Relaxed structures: W3MoO12

Biaxial strain was applied to W3MoO12 in the (100) plane. Positive strain is tensile. The atoms and the rest of the lattice relaxed, so that the only stress is the imposed one.

W3MoO12 (P4), -1% biaxial strain in the (100) plane, relaxed in PBEsol:
{"group": "P2", "cell": {"a": 5.171, "b": 7.843, "c": 5.235, "beta": 90.0}, "sites": [["Mo", "1d", 0.5, 0.2853, 0.5], ["O", "1a", 0, 0.4925, 0], ["O", "1a", 0, 0.9927, 0], ["O", "1d", 0.5, 0.007, 0.5], ["O", "1d", 0.5, 0.5058, 0.5], ["O", "2e", 0.2001, 0.7489, 0.7004], ["O", "2e", 0.2014, 0.2502, 0.2994], ["O", "2e", 0.2997, 0.2508, 0.7984], ["O", "2e", 0.3001, 0.7496, 0.2006], ["W", "1a", 0, 0.2167, 0], ["W", "1a", 0, 0.7162, 0], ["W", "1d", 0.5, 0.7849, 0.5]]}

W3MoO12 (P4), -2% biaxial strain in the (100) plane, relaxed in PBEsol:
{"group": "P2", "cell": {"a": 5.119, "b": 7.764, "c": 5.252, "beta": 90.01}, "sites": [["Mo", "1d", 0.5, 0.2841, 0.5], ["O", "1a", 0, 0.4913, 0], ["O", "1a", 0, 0.9914, 0], ["O", "1d", 0.5, 0.0083, 0.5], ["O", "1d", 0.5, 0.5071, 0.5], ["O", "2e", 0.195, 0.7484, 0.696], ["O", "2e", 0.1962, 0.2497, 0.304], ["O", "2e", 0.3049, 0.2511, 0.803], ["O", "2e", 0.3053, 0.7499, 0.1963], ["W", "1a", 0, 0.2181, 0], ["W", "1a", 0, 0.7178, 0], ["W", "1d", 0.5, 0.7836, 0.5]]}

W3MoO12 (P4), -3% biaxial strain in the (100) plane, relaxed in PBEsol:
{"group": "P2", "cell": {"a": 5.067, "b": 7.684, "c": 5.273, "beta": 90.01}, "sites": [["Mo", "1d", 0.5, 0.2825, 0.5], ["O", "1a", 0, 0.4903, 0], ["O", "1a", 0, 0.9904, 0], ["O", "1d", 0.5, 0.0093, 0.5], ["O", "1d", 0.5, 0.5081, 0.5], ["O", "2e", 0.1904, 0.7479, 0.6925], ["O", "2e", 0.1917, 0.2492, 0.3077], ["O", "2e", 0.3095, 0.2514, 0.8066], ["O", "2e", 0.3099, 0.7503, 0.1928], ["W", "1a", 0, 0.2199, 0], ["W", "1a", 0, 0.7196, 0], ["W", "1d", 0.5, 0.7821, 0.5]]}

W3MoO12 (P4), -3% biaxial strain in the (100) plane, other dimensions held, relaxed in PBEsol:
{"group": "P2", "cell": {"a": 5.067, "b": 7.684, "c": 5.224, "beta": 90.0}, "sites": [["Mo", "1d", 0.5, 0.2832, 0.5], ["O", "1a", 0, 0.4897, 0], ["O", "1a", 0, 0.9899, 0], ["O", "1d", 0.5, 0.0099, 0.5], ["O", "1d", 0.5, 0.5087, 0.5], ["O", "2e", 0.187, 0.7482, 0.6888], ["O", "2e", 0.1881, 0.2494, 0.3114], ["O", "2e", 0.3131, 0.2512, 0.8103], ["O", "2e", 0.3133, 0.7501, 0.1891], ["W", "1a", 0, 0.2192, 0], ["W", "1a", 0, 0.7188, 0], ["W", "1d", 0.5, 0.7828, 0.5]]}
